Relaxed structures: Ni3Ga2Sb2

In Ni3Ga2Sb2, every Ni atom was replaced by Ru, Pd or Pt. Each began in the structure of Ni3Ga2Sb2, and the atoms and the lattice relaxed within its symmetry.

Pd3Ga2Sb2 (C2/m), held on the lattice of Ni3Ga2Sb2, relaxed in PBE (VASP):
{"group": "C2/m", "cell": {"a": 12.277, "b": 3.826, "c": 5.698, "beta": 115.33}, "sites": [["Ga", "4i", 0.0977, 0.5, 0.2742], ["Pd", "2a", 0, 0, 0], ["Pd", "4i", 0.2415, 0, 0.2907], ["Sb", "4i", 0.1228, 0, 0.7392]]}
